Tetragonal Ag2HgSnSe4 from first principles

Ag2HgSnSe4 was derived from Cu2HgSnSe4 (I-42m) by replacing Cu by Ag.

Method
VASP relaxed the cell in PBEsol, with PBE PAW potentials (Se, Ag, Sn_d, Hg), a 500 eV cutoff, Gaussian smearing of 0.02 eV. That geometry also served for the hybrid HSE06 (VASP).

Computing times, on virtual CPUs of a shared server
Method | k-points | One run
PBEsol (VASP) | 6×6×6 | 2.6 min on 1 CPU
TPSS (VASP) | 6×6×6 | 13 min on 2 CPUs
HSE06 (VASP) | 3×3×3 | 9.1 min on 6 CPUs
One run is the wall time to compute the 8-atom cell from scratch, at fixed geometry with those k-points, plus any analysis of its bands, orbitals and charges, which differs between methods.

Spin-orbit coupling is left out of the properties listed below, though the crystal holds Hg. The melting point is where the perfect crystal, in this structure, and a melt of its own composition have equal Gibbs energies. A real crystal reaches it only if it doesn't first decompose, sublime, disorder or change structure. It comes from thermodynamic integration with the machine-learned potential PET-OMAD-S, corrected to DFT on hot snapshots of about 30 atoms, which have their own k-meshes and smearing. Its numerical error is about 3%. In our tests, which may include these crystals, PBEsol's values were 5 to 23% below the measured ones for 14 salts and semiconductors, a third below for 3 antimonides, and between 19% below and 14% above for 11 metals.

Structure
The crystal is tetragonal (I-42m). Its primitive cell in extended XYZ format, in Å:
8
Lattice="-3.0069 3.0069 6.0599 3.0069 -3.0069 6.0599 3.0069 3.0069 -6.0599" pbc="T T T"
Ag 0 3.007 3.03
Ag 3.007 0 3.03
Se 1.549 1.549 1.55
Se 1.458 1.458 7.61
Se -1.458 1.458 4.509
Se 1.458 -1.458 4.509
Sn 0 0 6.06
Hg 0 0 0

Properties
Band gap (eV): PBEsol gives 0.00, HSE06 gives 0.33
Formation energy (eV/atom): PBEsol gives −0.204
Volume per atom (Å³): PBEsol gives 27.40
Melting point (K): PBEsol gives 600

It has no band gap in PBEsol.

Stability
At 0 K, PBEsol finds no imaginary vibration at the zone centre.